Relaxed structures: MnZnO3

Biaxial strain was applied to MnZnO3 in the (0001) plane. Positive strain is tensile. The atoms and the rest of the lattice relaxed, so that the only stress is the imposed one.

MnZnO3 (R32), spin-polarized, relaxed in PBEsol:
{"group": "R32", "cell": {"a": 4.999, "c": 13.24}, "sites": [["Mn", "6c", 0, 0, 0.0999], ["O", "9d", 0, 0.7201, 0], ["O", "9e", 0, 0.339, 0.5], ["Zn", "6c", 0, 0, 0.392]]}

MnZnO3 (R32), -3% biaxial strain in the (0001) plane, spin-polarized, relaxed in PBEsol:
{"group": "R32", "cell": {"a": 4.849, "c": 13.643}, "sites": [["Mn", "6c", 0, 0, 0.0978], ["O", "9d", 0, 0.7164, 0], ["O", "9e", 0, 0.3386, 0.5], ["Zn", "6c", 0, 0, 0.3963]]}

MnZnO3 (R32), -1.5% biaxial strain in the (0001) plane, spin-polarized, relaxed in PBEsol:
{"group": "R32", "cell": {"a": 4.924, "c": 13.438}, "sites": [["Mn", "6c", 0, 0, 0.0989], ["O", "9d", 0, 0.7183, 0], ["O", "9e", 0, 0.3386, 0.5], ["Zn", "6c", 0, 0, 0.3942]]}

MnZnO3 (R32), +1.5% biaxial strain in the (0001) plane, spin-polarized, relaxed in PBEsol:
{"group": "R32", "cell": {"a": 5.074, "c": 13.051}, "sites": [["Mn", "6c", 0, 0, 0.1009], ["O", "9d", 0, 0.7215, 0], ["O", "9e", 0, 0.3396, 0.5], ["Zn", "6c", 0, 0, 0.3899]]}

MnZnO3 (R32), +3% biaxial strain in the (0001) plane, spin-polarized, relaxed in PBEsol:
{"group": "R3", "cell": {"a": 5.149, "c": 12.871}, "sites": [["Mn", "3a", 0, 0, 0.1018], ["Mn", "3a", 0, 0, 0.8982], ["O", "9b", 0.0072, 0.3333, 0.8334], ["O", "9b", 0.0563, 0.6667, 0.6667], ["Zn", "3a", 0, 0, 0.3878], ["Zn", "3a", 0, 0, 0.6121]]}

MnZnO3 (R32), +3% biaxial strain in the (0001) plane, other dimensions held, spin-polarized, relaxed in PBEsol:
{"group": "R32", "cell": {"a": 5.149, "c": 13.24}, "sites": [["Mn", "6c", 0, 0, 0.1007], ["O", "9d", 0, 0.7236, 0], ["O", "9e", 0, 0.3425, 0.5], ["Zn", "6c", 0, 0, 0.389]]}
